Crystal record: HfZrTaNbC4 (C2/m)

This crystal was built from Hf2TaNbC4 (C2/m; itself made from HfNbC2 by substitution) by making a 2 + 2 superlattice of Hf and Zr (001) planes (on the ordered crystal's own axes).

VASP relaxed the cell in r2SCAN, with PBE PAW potentials (C, Zr_sv, Nb_sv, Hf_pv, Ta_pv), a 520 eV cutoff, Gaussian smearing of 0.1 eV. A copy was also relaxed with PBEsol (GPAW).

Computing times, on virtual CPUs of a shared server
Method | k-points | One run
r2SCAN (VASP) | 11×11×3 | not given
PBEsol (GPAW) | 11×11×3 | 8.1 min on 8 CPUs
One run is the wall time to compute the 16-atom cell from scratch, at fixed geometry with those k-points, plus any analysis of its bands, orbitals and charges, which differs between methods.

The density of states is a broadened average over interpolated bands, and can be 20% or more from the value at the Fermi level itself. The formation energy's elemental references include diamond-cubic C.

The crystal is monoclinic (C2/m). Its primitive cell in POSCAR format:
HfZrTaNbC4
1.0
3.2242 0 0
-1.6121 5.3666 -0.0002
0 -1.9427 11.0022
C Nb Zr Hf Ta
8 2 2 2 2
Direct
0.3813 0.7627 0.3107
0.3799 0.7598 0.8143
0.6201 0.2402 0.1857
0.6187 0.2373 0.6893
0.8783 0.7565 0.0637
0.8811 0.7623 0.5648
0.1189 0.2377 0.4352
0.1217 0.2435 0.9363
0.5 0 0
0.5 0 0.5
0.7503 0.5006 0.3747
0.2497 0.4994 0.6253
0.7499 0.4998 0.8759
0.2501 0.5002 0.1241
0 0 0.2491
0 0 0.7509

Formation energy (eV/atom): r2SCAN gives −0.957, PBEsol gives −0.852
Volume per atom (Å³): r2SCAN gives 11.90, PBEsol gives 11.66
Density of states within 0.4 eV of E_F (states/eV per atom): r2SCAN gives 0.28, PBEsol gives 0.29

It has no band gap in r2SCAN, and the states at the Fermi level are mainly Nb d, Ta d and C p.

A sample of this composition has been made, with a cell that fits Fm-3m (Dusza et al., 2018).

At 0 K, the machine-learned potential PET-OMAD-S finds no imaginary vibration in a supercell of 32 atoms.